Relaxed structures: BaMnSb2

In BaMnSb2, every Mn atom was replaced by Ti, Cr or Cd. Each began in the structure of BaMnSb2, and the atoms and the lattice relaxed within its symmetry.

BaCdSb2 (I4/mmm), unstable to distortion according to a learned potential, relaxed in PBE (VASP):
{"group": "I4/mmm", "cell": {"a": 4.61, "c": 24.83}, "sites": [["Ba", "4e", 0, 0, 0.112], ["Cd", "4d", 0, 0.5, 0.25], ["Sb", "4c", 0, 0.5, 0], ["Sb", "4e", 0, 0, 0.3255]]}

BaCdSb2 (I4/mmm), held on the lattice of BaMnSb2, relaxed in PBE (VASP):
{"group": "I4/mmm", "cell": {"a": 4.466, "c": 24.63}, "sites": [["Ba", "4e", 0, 0, 0.1117], ["Cd", "4d", 0, 0.5, 0.25], ["Sb", "4c", 0, 0.5, 0], ["Sb", "4e", 0, 0, 0.3271]]}
